Relaxed structures: BiSbO4

Biaxial strain was applied to BiSbO4 in the (001) plane. Positive strain is tensile. The atoms and the rest of the lattice relaxed, so that the only stress is the imposed one.

BiSbO4 (P21/c), relaxed in PBEsol (VASP):
{"group": "P2_1/c", "cell": {"a": 5.748, "b": 8.58, "c": 7.734, "beta": 111.74}, "sites": [["Bi", "4e", 0.0326, 0.0083, 0.2613], ["O", "4e", 0.2079, 0.7468, 0.7883], ["O", "4e", 0.2271, 0.0734, 0.5935], ["O", "4e", 0.2512, 0.0518, 0.0348], ["O", "4e", 0.3931, 0.1932, 0.3577], ["Sb", "4e", 0.4316, 0.2432, 0.1169]]}

BiSbO4 (P21/c), -1.5% biaxial strain in the (001) plane, relaxed in PBEsol (VASP):
{"group": "P2_1/c", "cell": {"a": 5.656, "b": 8.452, "c": 7.792, "beta": 109.55}, "sites": [["Bi", "4e", 0.0305, 0.0107, 0.2598], ["O", "4e", 0.2112, 0.7443, 0.8042], ["O", "4e", 0.2314, 0.0665, 0.5832], ["O", "4e", 0.2504, 0.049, 0.0325], ["O", "4e", 0.3826, 0.2007, 0.3434], ["Sb", "4e", 0.4289, 0.2443, 0.1033]]}

BiSbO4 (P21/c), -3% biaxial strain in the (001) plane, relaxed in PBEsol (VASP):
{"group": "P2_1/c", "cell": {"a": 5.57, "b": 8.323, "c": 7.898, "beta": 108.93}, "sites": [["Bi", "4e", 0.0104, 0.0044, 0.2531], ["O", "4e", 0.2244, 0.7488, 0.8136], ["O", "4e", 0.2534, 0.0439, 0.5653], ["O", "4e", 0.2535, 0.0417, 0.0525], ["O", "4e", 0.3231, 0.2381, 0.325], ["Sb", "4e", 0.4135, 0.2487, 0.095]]}

BiSbO4 (P21/c), -4.5% biaxial strain in the (001) plane, relaxed in PBEsol (VASP):
{"group": "P2_1/c", "cell": {"a": 5.486, "b": 8.195, "c": 7.925, "beta": 106.79}, "sites": [["Bi", "4e", 0, 0.0001, 0.25], ["O", "4e", 0.2252, 0.7499, 0.8234], ["O", "4e", 0.2553, 0.0391, 0.0533], ["O", "4e", 0.2554, 0.0392, 0.5535], ["O", "4e", 0.3183, 0.2499, 0.3162], ["Sb", "4e", 0.4135, 0.25, 0.0835]]}

BiSbO4 (P21/c), -4.5% biaxial strain in the (001) plane, other dimensions held, relaxed in PBEsol (VASP):
{"group": "P2_1/c", "cell": {"a": 5.483, "b": 8.195, "c": 7.69, "beta": 110.76}, "sites": [["Bi", "4e", 0.0001, 0, 0.25], ["O", "4e", 0.2165, 0.75, 0.3031], ["O", "4e", 0.2707, 0.0342, 0.5683], ["O", "4e", 0.2707, 0.0342, 0.0682], ["O", "4e", 0.3112, 0.2499, 0.3285], ["Sb", "4e", 0.4156, 0.25, 0.105]]}
